Relaxed structures: SnSi2C3

In SnSi2C3, every Sn atom was replaced by Ti, Zr, Nb or Ta. Each began in the structure of SnSi2C3, and the atoms and the lattice relaxed within its symmetry.

ZrSi2C3 (P3m1), unstable to distortion according to a learned potential, relaxed in r2SCAN+rVV10:
{"group": "P3m1", "cell": {"a": 2.912, "c": 9.324}, "sites": [["C", "1a", 0, 0, 0.9764], ["C", "1b", "1/3", "2/3", 0.0224], ["C", "1c", "2/3", "1/3", 0.2963], ["Si", "1b", "1/3", "2/3", 0.2249], ["Si", "1c", "2/3", "1/3", 0.4967], ["Zr", "1a", 0, 0, 0.7333]]}

ZrSi2C3 (P3m1), unstable to distortion according to a learned potential, relaxed in rVV10:
{"group": "P3m1", "cell": {"a": 2.944, "c": 9.42}, "sites": [["C", "1a", 0, 0, 0.9761], ["C", "1b", "1/3", "2/3", 0.0235], ["C", "1c", "2/3", "1/3", 0.2967], ["Si", "1b", "1/3", "2/3", 0.2255], ["Si", "1c", "2/3", "1/3", 0.4966], ["Zr", "1a", 0, 0, 0.7316]]}

NbSi2C3 (P3m1), unstable to distortion according to a learned potential, relaxed in r2SCAN+rVV10:
{"group": "P3m1", "cell": {"a": 2.868, "c": 9.172}, "sites": [["C", "1a", 0, 0, 0.9711], ["C", "1b", "1/3", "2/3", 0.0198], ["C", "1c", "2/3", "1/3", 0.3014], ["Nb", "1a", 0, 0, 0.7277], ["Si", "1b", "1/3", "2/3", 0.2261], ["Si", "1c", "2/3", "1/3", 0.5039]]}

NbSi2C3 (P3m1), unstable to distortion according to a learned potential, relaxed in rVV10:
{"group": "P3m1", "cell": {"a": 2.899, "c": 9.26}, "sites": [["C", "1a", 0, 0, 0.9713], ["C", "1b", "1/3", "2/3", 0.0205], ["C", "1c", "2/3", "1/3", 0.3013], ["Nb", "1a", 0, 0, 0.7268], ["Si", "1b", "1/3", "2/3", 0.2265], ["Si", "1c", "2/3", "1/3", 0.5037]]}

TaSi2C3 (P3m1), unstable to distortion according to a learned potential, relaxed in r2SCAN+rVV10:
{"group": "P3m1", "cell": {"a": 2.873, "c": 9.187}, "sites": [["C", "1a", 0, 0, 0.9693], ["C", "1b", "1/3", "2/3", 0.0212], ["C", "1c", "2/3", "1/3", 0.3023], ["Si", "1b", "1/3", "2/3", 0.2261], ["Si", "1c", "2/3", "1/3", 0.5034], ["Ta", "1a", 0, 0, 0.7277]]}

TaSi2C3 (P3m1), unstable to distortion according to a learned potential, relaxed in rVV10:
{"group": "P3m1", "cell": {"a": 2.905, "c": 9.273}, "sites": [["C", "1a", 0, 0, 0.9696], ["C", "1b", "1/3", "2/3", 0.0217], ["C", "1c", "2/3", "1/3", 0.302], ["Si", "1b", "1/3", "2/3", 0.2264], ["Si", "1c", "2/3", "1/3", 0.5032], ["Ta", "1a", 0, 0, 0.7271]]}
